Relaxed structures: MnO2

In MnO2, one O atom in 24 was replaced by N or Cl. All runs used one cell of 36 atoms, in which the atoms and the lattice relaxed.

Cl substituting for O in MnO2 (P42nm), 1 in 24, spin-polarized, relaxed in PBE (VASP):
36
Lattice="-4.4335 4.4335 0 -4.5616 -4.5616 0.0009 0.0632 4.4966 8.6785" pbc="T T T"
Cl -3.244 -3.244 0.001
Mn -4.47 -0.037 0.016
Mn -4.653 4.213 0.006
O -0.937 0.774 1.445
Mn -2.216 2.217 1.446
O -3.659 3.497 1.445
O -3.598 -0.887 1.476
O -5.32 0.836 1.476
Mn -6.645 2.222 1.644
O -5.886 -1.452 2.849
Mn -4.482 -0.049 2.917
O -7.571 1.296 2.941
O -3.095 1.339 2.893
Mn -4.416 4.451 2.916
O -5.791 3.076 2.99
O -3.619 -0.91 4.345
O -5.343 0.814 4.345
Mn -2.208 2.225 4.289
O -3.545 3.594 4.324
O -5.273 5.322 4.324
Mn -6.701 2.166 4.416
O -3.076 1.357 5.73
O -1.287 3.146 5.687
Mn -4.474 -0.041 5.782
O -5.822 3.045 5.816
Mn -4.42 4.447 5.782
O -3.032 5.835 5.782
Mn -2.133 2.301 7.053
O -5.421 0.726 7.218
O -8.14 3.446 7.218
O -3.54 3.614 7.193
O -5.253 5.327 7.193
Mn -6.721 2.146 7.253
O -5.833 3.034 8.677
O -1.422 3.011 8.667
O -3.029 5.838 8.671
